Trigonal Zr3Co8Al from first principles

The starting structure is Materials Project mp-1215811.

VASP relaxed the atoms and the lattice in PBE, with PBE PAW potentials (Al, Co, Zr_sv), a 520 eV cutoff, Gaussian smearing of 0.1 eV and 6×6×6 k-points along the computed cell's own vectors. The spins are collinear and spin–orbit coupling is left out, so no moment has an orbital part. An atom's moment is the part within a sphere round it, so the atoms' moments needn't add up to the cell's. In a test, such moments on V to Ni lay typically 0.2 to 0.4 μB from measured ordered moments. In a test, a search of spin orders like the one below ended with antiparallel spins for three in four known antiferromagnets, and with parallel ones for seven in eight ferromagnets.

Computing times, on virtual CPUs of a shared Intel Xeon server
Method | k-points | Work | Runs | Total CPU time
PBE (VASP) | 6×6×6 | 1 cell of 12 atoms, relaxed | 5 | 11 h
A total includes any relaxation, mostly from another method's geometry, and further runs for band edges, spin states, other properties or references, whose cells and meshes can differ.

The PBE formation energy is against the pure elements, each relaxed by the same method, and has no fitted corrections. In a test on known compounds, such values lay typically 0.05 eV per atom from measured enthalpies, and over 0.18 in one case of ten. It doesn't show whether the crystal is stable against other compounds.

The crystal is trigonal, R3m (No. 160, hexagonal axes), with a = 4.836 Å, c = 23.714 Å. These and the sites are of the conventional cell, and the computed one has 12 atoms.

Element | Site | Position | Spin moment in PBE (μB)
Al | 3a | 0, 0, 0.8723 | 0.00
Co | 9b | 0.1660, 0.3319, 0.2702 | 0.66
Co | 9b | 0.3359, 0.1679, 0.1053 | 0.86
Co | 3a | 0, 0, 0.1884 | 0.81
Co | 3a | 0, 0, 0.6880 | 0.71
Zr | 3a | 0, 0, 0.3765 | −0.16
Zr | 3a | 0, 0, 0.9942 | −0.18
Zr | 3a | 0, 0, 0.5043 | −0.17

Net spin moment of the 12-atom cell: PBE gives 5.22 μB
Formation energy: PBE gives −0.333 eV/atom
Volume: PBE gives 13.34 Å³ per atom

In PBE the state given has parallel spins, and no gap or one of under 0.1 eV. Its spins started with sizes of 2.5 μB on Co. The crystal was first relaxed from a start with parallel spins, and two other patterns of signs were then tried at that geometry. The first state is the one given. The nearest other had antiparallel spins that cancel, and lay within 1 meV per atom of Co of it, above or below. So small a difference leaves the true order open. The relaxation kept the symmetry of the atoms and their starting spins. Any distortions of under 0.02 Å were then averaged out.